Relaxed structures: PtCdC2

Hydrostatic pressure was applied to PtCdC2. The atoms and the lattice relaxed at each pressure.

PtCdC2 (P4/nmm), at 5 GPa, relaxed in PBE (VASP):
{"group": "P4/nmm", "origin": 2, "cell": {"a": 3.92, "c": 6.922}, "sites": [["C", "2c", 0.25, 0.25, 0.6393], ["C", "2c", 0.25, 0.25, 0.8261], ["Cd", "2c", 0.25, 0.25, 0.3239], ["Pt", "2a", 0.25, 0.75, 0]]}

PtCdC2 (P4/nmm), at 10 GPa, relaxed in PBE (VASP):
{"group": "P4/nmm", "origin": 2, "cell": {"a": 3.848, "c": 6.954}, "sites": [["C", "2c", 0.25, 0.25, 0.6375], ["C", "2c", 0.25, 0.25, 0.8232], ["Cd", "2c", 0.25, 0.25, 0.3255], ["Pt", "2a", 0.25, 0.75, 0]]}

PtCdC2 (P4/nmm), at 15 GPa, relaxed in PBE (VASP) (doubtful):
{"group": "P4/nmm", "origin": 2, "cell": {"a": 3.79, "c": 6.975}, "sites": [["C", "2c", 0.25, 0.25, 0.6364], ["C", "2c", 0.25, 0.25, 0.8214], ["Cd", "2c", 0.25, 0.25, 0.327], ["Pt", "2a", 0.25, 0.75, 0]]}
